Relaxed structures: ScGaO3

Films of ScGaO3 with (10-10) faces were cut to different thicknesses. Each has the bulk's composition, and bare surfaces. Indices refer to the conventional cell of the ordered crystal (P63/mmc). The in-plane lattice was held at the bulk's, and all atoms relaxed.

The (10-10) surface of ScGaO3 (P63/mmc), 5.7 Å film, relaxed in PBEsol (Quantum ESPRESSO):
20
Lattice="3.2979 0 0 0 12.2218 0 0 0 17.7692" pbc="T T F"
O 0 7.153 6.725
O 0 11.18 6.725
O 1.649 3.055 6.798
Sc 0 9.166 6.93
Sc 0 3.055 7.721
Ga 1.649 6.39 7.663
Ga 1.649 11.943 7.663
O 1.649 9.166 7.914
O 0 0.909 8.281
O 0 5.201 8.281
O 1.649 7.02 9.488
O 1.649 11.312 9.488
O 0 3.055 9.855
Sc 1.649 9.166 10.048
Ga 0 0.279 10.106
Ga 0 5.832 10.106
Sc 1.649 3.055 10.839
O 1.649 1.042 11.044
O 1.649 5.069 11.044
O 0 9.166 10.971

The (10-10) surface of ScGaO3 (P63/mmc), 8.6 Å film, relaxed in PBEsol (Quantum ESPRESSO):
30
Lattice="3.2979 0 0 0 12.2218 0 0 0 20.6307" pbc="T T F"
Sc 0 9.166 6.692
O 0 7.129 6.758
O 0 11.204 6.758
O 1.649 3.055 6.958
Ga 1.649 6.316 7.733
O 1.649 9.166 7.678
Ga 1.649 12.016 7.733
Sc 0 3.055 7.893
O 0 0.852 8.455
O 0 5.259 8.455
O 1.649 7.095 9.499
O 1.649 11.238 9.499
Sc 1.649 9.166 9.71
O 0 3.055 9.951
Ga 0 0 10.315
Ga 0 6.111 10.315
O 0 9.166 10.68
Sc 1.649 3.055 10.921
O 1.649 0.984 11.132
O 1.649 5.127 11.132
O 0 6.963 12.175
O 0 11.37 12.175
Sc 0 9.166 12.738
Ga 1.649 0.205 12.898
Ga 1.649 5.905 12.898
O 1.649 3.055 12.953
O 1.649 9.166 13.673
O 0 1.018 13.873
Sc 0 3.055 13.939
O 0 5.093 13.873

The (10-10) surface of ScGaO3 (P63/mmc), 11.4 Å film, relaxed in PBEsol (Quantum ESPRESSO):
40
Lattice="3.2979 0 0 0 12.2218 0 0 0 23.4922" pbc="T T F"
Sc 0 9.166 6.585
O 0 7.13 6.809
O 0 11.203 6.809
O 1.649 3.055 7.024
O 1.649 9.166 7.557
Ga 1.649 6.298 7.795
Ga 1.649 12.035 7.795
Sc 0 3.055 7.965
O 0 0.863 8.517
O 0 5.247 8.517
O 1.649 7.09 9.543
Sc 1.649 9.166 9.549
O 1.649 11.243 9.543
O 0 3.055 10.028
Ga 0 0.035 10.408
Ga 0 6.076 10.408
O 0 9.166 10.517
Sc 1.649 3.055 11.006
O 1.649 0.932 11.277
O 1.649 5.179 11.277
O 0 7.043 12.215
O 0 11.289 12.215
Sc 0 9.166 12.487
O 1.649 3.055 12.975
Ga 1.649 6.146 13.084
Ga 1.649 12.187 13.084
O 1.649 9.166 13.465
O 0 0.979 13.949
Sc 0 3.055 13.944
O 0 5.132 13.949
O 1.649 6.974 14.976
O 1.649 11.358 14.976
Sc 1.649 9.166 15.527
Ga 0 0.187 15.698
Ga 0 5.924 15.698
O 0 3.055 15.935
O 0 9.166 16.468
O 1.649 1.019 16.683
O 1.649 5.092 16.683
Sc 1.649 3.055 16.907
